Computed properties of TaPt3Zn2 (P4/mmm)

This crystal was built from VPt3Zn2 (P4/mmm) by replacing V by Ta.

Method
Structure relaxed by r2SCAN in our DFT code. Relaxed separately: the hybrid HSE06 (our DFT code), PBEsol (our DFT code) and the machine-learned potential PET-OMat-S.

Computing times, on virtual CPUs of a shared AMD EPYC server
Method | k-points | One run
r2SCAN (our DFT code) | 14×14×4 | 56 s on 1 CPU
PBEsol (our DFT code) | 14×14×4 | 49 s on 1 CPU
r2SCAN+D3(BJ)-ATM (our DFT code) | 14×14×4 | 32 s on 1 CPU
r2SCAN-L (VASP) | 14×14×4 | not given
HSE06 (our DFT code) | 11×11×3 | 32 s on 4 CPUs
PET-OMat-S | n/a | under 1 s on 1 CPU
One run is the wall time to compute the 6-atom cell from scratch, at fixed geometry with those k-points, plus any analysis of its bands, orbitals and charges, which differs between methods.

HSE06 tends to make a metal's bands too wide and its moments too large, so a GGA is often nearer to measurement. The density of states is a broadened average over interpolated bands, and can be 20% or more from the value at the Fermi level itself.

Structure
Tetragonal, P4/mmm (No. 123), with a = 2.847 Å, c = 10.980 Å
Ta 1a (0, 0, 0)
Zn 2g (0, 0, 0.3425)
Pt 1d (1/2, 1/2, 1/2), 2h (1/2, 1/2, 0.1778)

Stability
At 0 K, r2SCAN finds no imaginary vibration at the zone centre.

Properties
Property | r2SCAN | HSE06 | PBEsol | PET-OMat-S
Formation energy (eV/atom) | −0.662 | −0.744 | −0.620 | −0.608
Volume per atom (Å³) | 14.83 | 14.92 | 14.62 | 15.26
Bulk modulus (GPa) | n/a | 201 | 216 | 181
Density of states at E_F (states/eV per atom) | 0.34 | 0.29 | 0.35 | n/a
Shear modulus (GPa) | n/a | 92 | 89 | 69
Debye temperature from elasticity (K) | n/a | 318 | 312 | 277
Highest phonon at Γ (cm⁻¹) | 210 | 206 | 214 | 196

It has no band gap in r2SCAN, and the states at the Fermi level are mainly Ta d and Pt d. It has none in HSE06 either.